Relaxed structures: TiCo2Sn

In TiCo2Sn, every Ti atom was replaced by Zr or Ta. Each began in the structure of TiCo2Sn, and the atoms and the lattice relaxed within its symmetry.

TiCo2Sn (Fm-3m), spin-polarized, relaxed in vdW-DF-C09 (SIESTA):
{"group": "Fm-3m", "cell": {"a": 6.025}, "sites": [["Co", "8c", 0.25, 0.25, 0.25], ["Sn", "4a", 0, 0, 0], ["Ti", "4b", 0, 0, 0.5]]}

ZrCo2Sn (Fm-3m), spin-polarized, relaxed in vdW-DF-C09 (SIESTA):
{"group": "Fm-3m", "cell": {"a": 6.221}, "sites": [["Co", "8c", 0.25, 0.25, 0.25], ["Sn", "4a", 0, 0, 0], ["Zr", "4b", 0, 0, 0.5]]}

TaCo2Sn (Fm-3m), spin-polarized, unstable to distortion according to a learned potential, relaxed in r2SCAN (VASP) (doubtful):
{"group": "Fm-3m", "cell": {"a": 6.154}, "sites": [["Co", "8c", 0.25, 0.25, 0.25], ["Sn", "4a", 0, 0, 0], ["Ta", "4b", 0, 0, 0.5]]}

TaCo2Sn (Fm-3m), spin-polarized, unstable to distortion according to a learned potential, relaxed in vdW-DF-C09 (SIESTA):
{"group": "Fm-3m", "cell": {"a": 6.106}, "sites": [["Co", "8c", 0.25, 0.25, 0.25], ["Sn", "4a", 0, 0, 0], ["Ta", "4b", 0, 0, 0.5]]}

ZrCo2Sn (Fm-3m), held on the lattice of TiCo2Sn, spin-polarized, relaxed in PBEsol (VASP):
{"group": "Fm-3m", "cell": {"a": 6.004}, "sites": [["Co", "8c", 0.25, 0.25, 0.25], ["Sn", "4a", 0, 0, 0], ["Zr", "4b", 0, 0, 0.5]]}

ZrCo2Sn (Fm-3m), held on the lattice of TiCo2Sn, spin-polarized, relaxed in r2SCAN (VASP):
{"group": "Fm-3m", "cell": {"a": 6.061}, "sites": [["Co", "8c", 0.25, 0.25, 0.25], ["Sn", "4a", 0, 0, 0], ["Zr", "4b", 0, 0, 0.5]]}

ZrCo2Sn (Fm-3m), held on the lattice of TiCo2Sn, spin-polarized, relaxed in vdW-DF-C09 (SIESTA):
{"group": "Fm-3m", "cell": {"a": 6.025}, "sites": [["Co", "8c", 0.25, 0.25, 0.25], ["Sn", "4a", 0, 0, 0], ["Zr", "4b", 0, 0, 0.5]]}
